Relaxed structures: Mo3ReS8

In Mo3ReS8, every Mo atom was replaced by Ti, Sn or W. Each began in the structure of Mo3ReS8, and the atoms and the lattice relaxed within its symmetry.

W3ReS8 (P-6m2), spin-polarized, unstable to distortion according to a learned potential, relaxed in PBE+D3(BJ) (GPAW):
{"group": "P-6m2", "cell": {"a": 3.154, "c": 24.101}, "sites": [["Re", "1a", 0, 0, 0], ["S", "2g", 0, 0, 0.183], ["S", "2g", 0, 0, 0.3139], ["S", "2h", "1/3", "2/3", 0.0644], ["S", "2h", "1/3", "2/3", 0.4346], ["W", "1b", 0, 0, 0.5], ["W", "2h", "1/3", "2/3", 0.2485]]}

Sn3ReS8 (P-6m2), held on the lattice of Mo3ReS8, spin-polarized, relaxed in PBE+D3(BJ) (GPAW):
{"group": "P-6m2", "cell": {"a": 3.146, "c": 23.986}, "sites": [["Re", "1a", 0, 0, 0], ["S", "2g", 0, 0, 0.1734], ["S", "2g", 0, 0, 0.3196], ["S", "2h", "1/3", "2/3", 0.0642], ["S", "2h", "1/3", "2/3", 0.4269], ["Sn", "1b", 0, 0, 0.5], ["Sn", "2h", "1/3", "2/3", 0.2467]]}
